Magnetic moments of Nd4FeHg (F-43m)

The starting structure is that of Sm4PtCd (F-43m), with Sm replaced by Nd, Pt replaced by Fe, and Cd replaced by Hg.

VASP relaxed the atoms and the lattice in PBE, with PBE PAW potentials (Fe_pv, Nd_3, Hg), a 520 eV cutoff, Gaussian smearing of 0.1 eV and 3×3×3 k-points along the computed cell's own vectors. The spins are collinear and spin–orbit coupling is left out, so no moment has an orbital part. An atom's moment is the part within a sphere round it, so the atoms' moments needn't add up to the cell's. In a test, such moments on V to Ni lay typically 0.2 to 0.4 μB from measured ordered moments. In a test, a search of spin orders like the one below ended with antiparallel spins for three in four known antiferromagnets, and with parallel ones for seven in eight ferromagnets.

Computing times, on virtual CPUs of a shared Intel Xeon server
Method | k-points | Work | Runs | Total CPU time
PBE (VASP) | 3×3×3 | 1 cell of 24 atoms, relaxed | 4 | 5.4 h
A total includes any relaxation, mostly from another method's geometry, and further runs for band edges, spin states, other properties or references, whose cells and meshes can differ.

The 4f electrons of Nd are frozen in the core, as in Nd³⁺, so no computed moment includes theirs. By Hund's rules the free ion has 3.27 μB, from spin and orbit together, and a crystal's field can lower that. The PBE formation energy is against the pure elements, each relaxed by the same method, and has no fitted corrections. In a test on known compounds, such values lay typically 0.05 eV per atom from measured enthalpies, and over 0.18 in one case of ten. It doesn't show whether the crystal is stable against other compounds.

Net spin moment of the 24-atom cell, without the 4f electrons of Nd: PBE gives 0.80 μB
Formation energy: PBE gives −0.124 eV/atom
Volume: PBE gives 27.50 Å³ per atom

In PBE the state given has parallel spins, and no gap or one of under 0.1 eV. Its spins started with sizes of 3 μB on Fe. The crystal was first relaxed from a start with parallel spins, and two other patterns of signs were then tried at that geometry. The first state is the one given. The nearest other had no atom with a moment of 0.1 μB or more, with a net moment of 0.00 μB for this cell, and lay 2 meV per atom of Fe above it. So small a difference leaves the true order open. The relaxation kept the symmetry of the atoms and their starting spins. Any distortions of under 0.02 Å were then averaged out.

The crystal is cubic (F-43m). Its 24-atom cell in JSON:
{"lattice_angstrom": [[0.0, 6.9102, 6.9102], [6.9102, 0.0, 6.9102], [6.9102, 6.9102, 0.0]], "species": ["Fe", "Fe", "Fe", "Fe", "Nd", "Nd", "Nd", "Nd", "Nd", "Nd", "Nd", "Nd", "Nd", "Nd", "Nd", "Nd", "Nd", "Nd", "Nd", "Nd", "Hg", "Hg", "Hg", "Hg"], "fractional": [[0.5902, 0.1366, 0.1366], [0.1366, 0.5902, 0.1366], [0.1366, 0.1366, 0.5902], [0.1366, 0.1366, 0.1366], [0.9607, 0.3464, 0.3464], [0.3464, 0.9607, 0.3464], [0.3464, 0.3464, 0.9607], [0.3464, 0.3464, 0.3464], [0.8101, 0.1899, 0.1899], [0.1899, 0.8101, 0.8101], [0.8101, 0.1899, 0.8101], [0.1899, 0.8101, 0.1899], [0.8101, 0.8101, 0.1899], [0.1899, 0.1899, 0.8101], [0.9406, 0.5594, 0.5594], [0.5594, 0.9406, 0.9406], [0.9406, 0.5594, 0.9406], [0.5594, 0.9406, 0.5594], [0.9406, 0.9406, 0.5594], [0.5594, 0.5594, 0.9406], [0.2529, 0.5824, 0.5824], [0.5824, 0.2529, 0.5824], [0.5824, 0.5824, 0.2529], [0.5824, 0.5824, 0.5824]]}

Spin moments in μB, without the 4f electrons of Nd, in the same order of atoms:
PBE: 0.52 0.52 0.52 0.52 −0.07 −0.07 −0.07 −0.07 −0.04 −0.04 −0.04 −0.04 −0.04 −0.04 −0.02 −0.02 −0.02 −0.02 −0.02 −0.02 0.00 0.00 0.00 0.00